Relaxed structures: W3NbSe8

In W3NbSe8, every Nb atom was replaced by Ti or Sn. Each began in the structure of W3NbSe8, and the atoms and the lattice relaxed within its symmetry.

W3TiSe8 (P-6m2), relaxed in rev-vdW-DF2 (VASP):
{"group": "P-6m2", "cell": {"a": 3.34, "c": 25.936}, "sites": [["Se", "2g", 0, 0, 0.1861], ["Se", "2g", 0, 0, 0.315], ["Se", "2i", "2/3", "1/3", 0.0645], ["Se", "2i", "2/3", "1/3", 0.4363], ["Ti", "1b", 0, 0, 0.5], ["W", "1a", 0, 0, 0], ["W", "2i", "2/3", "1/3", 0.2505]]}

W3SnSe8 (P-6m2), relaxed in rev-vdW-DF2 (VASP):
{"group": "P-6m2", "cell": {"a": 3.362, "c": 26.666}, "sites": [["Se", "2g", 0, 0, 0.1808], ["Se", "2g", 0, 0, 0.3057], ["Se", "2i", "2/3", "1/3", 0.0624], ["Se", "2i", "2/3", "1/3", 0.4252], ["Sn", "1b", 0, 0, 0.5], ["W", "1a", 0, 0, 0], ["W", "2i", "2/3", "1/3", 0.2432]]}
